Relaxed structures: MgIn3

In MgIn3, every In atom was replaced by Pd, La or Pb. Each began in the structure of MgIn3, and the atoms and the lattice relaxed within its symmetry.

MgPb3 (Pm-3m), held on the lattice of MgIn3, relaxed in PBEsol (VASP):
{"group": "Pm-3m", "cell": {"a": 4.571}, "sites": [["Mg", "1a", 0, 0, 0], ["Pb", "3c", 0, 0.5, 0.5]]}
